Relaxed structures: VCl3

Sheets with different numbers of (0001) layers were taken from layered VCl3, stacked as in the bulk. Each sheet stands free in vacuum, and its atoms and in-plane lattice relaxed.

VCl3 (R-3), spin-polarized, relaxed in PBE+D3(BJ) (VASP):
{"group": "R-3", "cell": {"a": 5.933, "c": 17.273}, "sites": [["Cl", "18f", 0.0002, 0.6533, 0.9213], ["V", "6c", 0, 0, 0.3333]]}

A sheet of VCl3 (R-3), 1 layer, spin-polarized, relaxed in PBE+D3(BJ) (VASP):
8
Lattice="5.9398 0 0 -2.9699 5.144 0 0 0 15.7189" pbc="T T F"
Cl 3.872 0 6.492
Cl 1.034 1.791 6.492
Cl -1.936 3.353 6.492
V 2.97 1.715 7.859
V 0 3.429 7.859
Cl 2.068 0 9.227
Cl -1.034 1.791 9.227
Cl 1.936 3.353 9.227

A sheet of VCl3 (R-3), 2 layers, spin-polarized, relaxed in PBE+D3(BJ) (VASP):
16
Lattice="5.9373 0 0 -2.9686 5.1418 0 0 0 21.4782" pbc="T T F"
Cl 3.868 0 6.475
Cl 1.034 1.792 6.475
Cl -1.934 3.35 6.475
V 2.969 1.714 7.845
V 0 3.428 7.845
Cl 2.059 0.001 9.203
Cl 4.907 1.783 9.203
Cl 1.94 3.358 9.203
Cl 0.909 1.713 12.275
Cl -1.94 3.498 12.275
Cl 1.03 5.073 12.275
V 0 0 13.633
V 0 3.428 13.633
Cl -0.899 1.714 15.004
Cl 1.934 3.506 15.004
Cl -1.034 5.064 15.004
